Relaxed structures: Pb2ZrTiO6

In Pb2ZrTiO6, every Zr atom was replaced by Sn or Hf. Each began in the structure of Pb2ZrTiO6, and the atoms and the lattice relaxed within its symmetry.

Pb2ZrTiO6 (P4mm), relaxed in PBE+U (SIESTA):
{"group": "P4mm", "cell": {"a": 5.729, "c": 4.318}, "sites": [["O", "1a", 0, 0, 0.1288], ["O", "1b", 0.5, 0.5, 0.0937], ["O", "4d", 0.2427, 0.2427, 0.6282], ["Pb", "2c", 0, 0.5, 0.0013], ["Ti", "1a", 0, 0, 0.5446], ["Zr", "1b", 0.5, 0.5, 0.5566]]}

Pb2SnTiO6 (P4mm), relaxed in PBE+U (SIESTA):
{"group": "P4mm", "cell": {"a": 5.706, "c": 4.304}, "sites": [["O", "1a", 0, 0, 0.1243], ["O", "1b", 0.5, 0.5, 0.0861], ["O", "4d", 0.2429, 0.2429, 0.6287], ["Pb", "2c", 0, 0.5, 0.0058], ["Sn", "1b", 0.5, 0.5, 0.5632], ["Ti", "1a", 0, 0, 0.5391]]}

Pb2HfTiO6 (P4mm), relaxed in PBE+U (SIESTA):
{"group": "P4mm", "cell": {"a": 5.725, "c": 4.248}, "sites": [["Hf", "1b", 0.5, 0.5, 0.5645], ["O", "1a", 0, 0, 0.1219], ["O", "1b", 0.5, 0.5, 0.0921], ["O", "4d", 0.2437, 0.2437, 0.6235], ["Pb", "2c", 0, 0.5, 0.0096], ["Ti", "1a", 0, 0, 0.5473]]}
